Relaxed structures: CdTe

Shear strain was applied to CdTe between [11-20] and [1-100]. The strain is the decrease of the right angle between them, in hundredths of a radian. Only the atoms relaxed in the strained cells.

CdTe (P3121), relaxed in LDA (SIESTA):
{"group": "P3_121", "cell": {"a": 4.454, "c": 10.312}, "sites": [["Cd", "3a", 0, 0.4879, "2/3"], ["Te", "3b", 0, 0.4933, "1/6"]]}

CdTe (P3121), +1.5% shear strain between [11-20] and [1-100], relaxed in PBEsol (GPAW):
6
Lattice="2.2834 3.9212 0 2.2249 -3.8874 0 0 0 -10.2425" pbc="T T T"
Te 1.138 1.955 -8.532
Cd 1.106 -1.932 -6.823
Te 2.261 0.017 -5.128
Cd 1.135 1.949 -3.409
Te 1.109 -1.938 -1.703
Cd 2.267 0.017 -0.01

CdTe (P3121), +1.5% shear strain between [11-20] and [1-100], relaxed in r2SCAN (VASP):
6
Lattice="2.3099 3.9667 0 2.2507 -3.9325 0 0 0 -10.4808" pbc="T T T"
Te 1.153 1.98 -8.731
Cd 1.122 -1.96 -6.982
Te 2.283 0.017 -5.247
Cd 1.151 1.977 -3.489
Te 1.124 -1.963 -1.744
Cd 2.288 0.017 -0.01

CdTe (P3121), +3% shear strain between [11-20] and [1-100], relaxed in PBEsol (GPAW):
6
Lattice="2.3127 3.9381 0 2.1956 -3.8705 0 0 0 -10.2425" pbc="T T T"
Te 1.153 1.963 -8.529
Cd 1.091 -1.924 -6.819
Te 2.261 0.034 -5.135
Cd 1.15 1.958 -3.404
Te 1.094 -1.93 -1.7
Cd 2.267 0.034 -0.02

CdTe (P3121), +4.5% shear strain between [11-20] and [1-100], relaxed in PBEsol (GPAW):
6
Lattice="2.342 3.955 0 2.1663 -3.8536 0 0 0 -10.2425" pbc="T T T"
Te 1.168 1.972 -8.525
Cd 1.077 -1.917 -6.814
Te 2.26 0.05 -5.142
Cd 1.166 1.968 -3.399
Te 1.08 -1.922 -1.696
Cd 2.266 0.051 -0.03
